Mg2TiNbIr2Zn2 (P-4m2)

This crystal was built from MgTiIrZn (F-43m) by making a 1 + 1 superlattice of Ti and V (110) planes, then replacing V by Nb.

Structure relaxed by r2SCAN in our DFT code. Relaxed separately: PBEsol (our DFT code), the machine-learned potential SevenNet-0 and SOGGA (VASP).

Computing times, on virtual CPUs of a shared AMD EPYC server
Method | k-points | One run
r2SCAN (our DFT code) | 9×9×7 | 59 s on 1 CPU
PBEsol (our DFT code) | 9×9×7 | 43 s on 1 CPU
SOGGA (VASP) | 9×9×7 | not given
r2SCAN+SOC (our DFT code) | 9×9×7 | 1.9 min on 2 CPUs
SevenNet-0 | n/a | under 1 s on 1 CPU
One run is the wall time to compute the 8-atom cell from scratch, at fixed geometry with those k-points, plus any analysis of its bands, orbitals and charges, which differs between methods.

SOGGA is a GGA for solids, which keeps the gradient expansion to second order. The density of states is a broadened average over interpolated bands, and can be 20% or more from the value at the Fermi level itself.

The crystal is tetragonal (P-4m2). Its primitive cell in POSCAR format:
Mg2TiNbIr2Zn2
1.0
0 4.436 0
0 0 4.436
6.2524 0 0
Mg Nb Ti Zn Ir
2 1 1 2 2
Direct
0 0 0
0.5 0.5 0.5
0 0 0.5
0.5 0.5 0
0.5 0 0.7596
0 0.5 0.2404
0.5 0 0.2522
0 0.5 0.7478

Property | r2SCAN | PBEsol | SevenNet-0 | SOGGA
Formation energy (eV/atom) | −0.444 | −0.368 | −0.394 | −0.347
Volume per atom (Å³) | 15.38 | 15.17 | 15.89 | 15.06
Bulk modulus (GPa) | 156 | 157 | n/a | n/a
Density of states at E_F (states/eV per atom) | 0.59 | 0.63 | n/a | 0.63
Shear modulus (GPa) | 55 | 54 | n/a | n/a
Debye temperature from elasticity (K) | 323 | 319 | n/a | n/a
Highest phonon at Γ (cm⁻¹) | n/a | 325 | 272 | n/a

It has no band gap in r2SCAN, and the states at the Fermi level are mainly Ti d and Nb d.

At 0 K, PBEsol finds no imaginary vibration at the zone centre, though SevenNet-0 finds it unstable, with imaginary vibration at the zone centre (down to 54i cm⁻¹).